Relaxed structures: LaZnAl

In LaZnAl, a fraction x of the Al atoms was replaced by In. Every composition used one cell of 12 atoms with 4 of these sites, and the atoms and the lattice relaxed.

LaZnAl (C2/m), relaxed in r2SCAN (our DFT code):
{"group": "C2/m", "cell": {"a": 10.747, "b": 4.663, "c": 7.693, "beta": 134.07}, "sites": [["Al", "4i", 0.0604, 0, 0.398], ["La", "4i", 0.2472, 0, 0.2054], ["Zn", "4i", 0.0617, 0.5, 0.2253]]}

LaZnAl (C2/m), relaxed in PBEsol (our DFT code):
{"group": "C2/m", "cell": {"a": 10.602, "b": 4.606, "c": 7.603, "beta": 134.1}, "sites": [["Al", "4i", 0.063, 0, 0.3996], ["La", "4i", 0.2467, 0, 0.2004], ["Zn", "4i", 0.0611, 0.5, 0.2234]]}

LaZnAl (C2/m), relaxed in BEEF-vdW (VASP):
{"group": "C2/m", "cell": {"a": 10.807, "b": 4.694, "c": 7.718, "beta": 133.86}, "sites": [["Al", "4i", 0.1619, 0.5, 0.6064], ["La", "4i", 0.0393, 0, 0.7915], ["Zn", "4i", 0.1655, 0.5, 0.2255]]}

LaZnAl (C2/m), relaxed in r2SCAN+D3(BJ) (our DFT code):
{"group": "C2/m", "cell": {"a": 10.658, "b": 4.633, "c": 7.607, "beta": 133.88}, "sites": [["Al", "4i", 0.0625, 0, 0.3999], ["La", "4i", 0.2478, 0, 0.2024], ["Zn", "4i", 0.0628, 0.5, 0.2255]]}

LaZnAl (C2/m), relaxed in HSE06 (our DFT code):
{"group": "C2/m", "cell": {"a": 10.788, "b": 4.69, "c": 7.725, "beta": 134.07}, "sites": [["Al", "4i", 0.1617, 0.5, 0.6043], ["La", "4i", 0.0378, 0, 0.7905], ["Zn", "4i", 0.1645, 0.5, 0.2246]]}

La4Zn4Al3In (Pm), relaxed in PBEsol (our DFT code):
{"group": "Pm", "cell": {"a": 7.635, "b": 4.64, "c": 7.714, "beta": 91.45}, "sites": [["Al", "1a", 0.9347, 0, 0.3292], ["Al", "1b", 0.4377, 0.5, 0.8357], ["Al", "1b", 0.5614, 0.5, 0.1616], ["In", "1a", 0.0575, 0, 0.6636], ["La", "1a", 0.2495, 0, 0.0477], ["La", "1a", 0.7511, 0, 0.9592], ["La", "1b", 0.2569, 0.5, 0.4518], ["La", "1b", 0.7427, 0.5, 0.5393], ["Zn", "1a", 0.4467, 0, 0.662], ["Zn", "1a", 0.5611, 0, 0.3359], ["Zn", "1b", 0.0607, 0.5, 0.8495], ["Zn", "1b", 0.9401, 0.5, 0.1645]]}

La2Zn2AlIn (Cm), relaxed in r2SCAN (our DFT code):
{"group": "Cm", "cell": {"a": 11.014, "b": 4.735, "c": 7.782, "beta": 134.14}, "sites": [["Al", "2a", 0.1713, 0.5, 0.6084], ["In", "2a", 0.3387, 0, 0.391], ["La", "2a", 0.0375, 0, 0.7915], ["La", "2a", 0.4637, 0.5, 0.2099], ["Zn", "2a", 0.1534, 0.5, 0.2153], ["Zn", "2a", 0.3354, 0, 0.7839]]}

La2Zn2AlIn (Cm), relaxed in PBEsol (our DFT code):
{"group": "Cm", "cell": {"a": 10.832, "b": 4.675, "c": 7.659, "beta": 133.86}, "sites": [["Al", "2a", 0.1716, 0.5, 0.6065], ["In", "2a", 0.3382, 0, 0.3941], ["La", "2a", 0.0425, 0, 0.7968], ["La", "2a", 0.4588, 0.5, 0.2045], ["Zn", "2a", 0.1529, 0.5, 0.2138], ["Zn", "2a", 0.336, 0, 0.7843]]}

La2Zn2AlIn (Cm), relaxed in BEEF-vdW (VASP):
{"group": "Cm", "cell": {"a": 11.088, "b": 4.785, "c": 7.785, "beta": 133.69}, "sites": [["Al", "2a", 0.1722, 0.5, 0.6124], ["In", "2a", 0.3393, 0, 0.3881], ["La", "2a", 0.0366, 0, 0.7892], ["La", "2a", 0.4644, 0.5, 0.2117], ["Zn", "2a", 0.1538, 0.5, 0.2136], ["Zn", "2a", 0.3338, 0, 0.785]]}

La2Zn2AlIn (Cm), relaxed in r2SCAN+D3(BJ) (our DFT code):
{"group": "Cm", "cell": {"a": 10.921, "b": 4.704, "c": 7.731, "beta": 134.15}, "sites": [["Al", "2a", 0.1713, 0.5, 0.6069], ["In", "2a", 0.3388, 0, 0.3931], ["La", "2a", 0.0404, 0, 0.7943], ["La", "2a", 0.4608, 0.5, 0.2071], ["Zn", "2a", 0.153, 0.5, 0.2153], ["Zn", "2a", 0.3356, 0, 0.7832]]}

La2Zn2AlIn (Cm), relaxed in HSE06 (our DFT code):
{"group": "Cm", "cell": {"a": 11.051, "b": 4.762, "c": 7.782, "beta": 133.98}, "sites": [["Al", "2a", 0.1701, 0.5, 0.6099], ["In", "2a", 0.339, 0, 0.3892], ["La", "2a", 0.0348, 0, 0.7884], ["La", "2a", 0.4661, 0.5, 0.2131], ["Zn", "2a", 0.1553, 0.5, 0.2157], ["Zn", "2a", 0.3347, 0, 0.7837]]}

La4Zn4AlIn3 (Pm), relaxed in PBEsol (our DFT code):
{"group": "Pm", "cell": {"a": 7.68, "b": 4.704, "c": 7.918, "beta": 90.88}, "sites": [["Al", "1a", 0.9365, 0, 0.3303], ["In", "1a", 0.0557, 0, 0.6634], ["In", "1b", 0.4392, 0.5, 0.8277], ["In", "1b", 0.5586, 0.5, 0.1689], ["La", "1a", 0.2431, 0, 0.0435], ["La", "1a", 0.7571, 0, 0.9635], ["La", "1b", 0.2508, 0.5, 0.4552], ["La", "1b", 0.7488, 0.5, 0.537], ["Zn", "1a", 0.4496, 0, 0.6517], ["Zn", "1a", 0.5608, 0, 0.3451], ["Zn", "1b", 0.0518, 0.5, 0.8483], ["Zn", "1b", 0.948, 0.5, 0.1654]]}

LaZnIn (C2/m), relaxed in r2SCAN (our DFT code):
{"group": "C2/m", "cell": {"a": 11.286, "b": 4.794, "c": 7.839, "beta": 133.98}, "sites": [["In", "4i", 0.1705, 0.5, 0.6155], ["La", "4i", 0.0331, 0, 0.7861], ["Zn", "4i", 0.1536, 0.5, 0.2048]]}

LaZnIn (C2/m), relaxed in PBEsol (our DFT code):
{"group": "C2/m", "cell": {"a": 11.065, "b": 4.736, "c": 7.7, "beta": 133.56}, "sites": [["In", "4i", 0.1704, 0.5, 0.6117], ["La", "4i", 0.0384, 0, 0.7919], ["Zn", "4i", 0.1537, 0.5, 0.2047]]}

LaZnIn (C2/m), relaxed in BEEF-vdW (VASP):
{"group": "C2/m", "cell": {"a": 11.37, "b": 4.861, "c": 7.831, "beta": 133.26}, "sites": [["In", "4i", 0.1709, 0.5, 0.6186], ["La", "4i", 0.032, 0, 0.7841], ["Zn", "4i", 0.1547, 0.5, 0.2006]]}

LaZnIn (C2/m), relaxed in r2SCAN+D3(BJ) (our DFT code):
{"group": "C2/m", "cell": {"a": 11.179, "b": 4.764, "c": 7.777, "beta": 133.85}, "sites": [["In", "4i", 0.1703, 0.5, 0.6132], ["La", "4i", 0.0363, 0, 0.7894], ["Zn", "4i", 0.1535, 0.5, 0.2052]]}
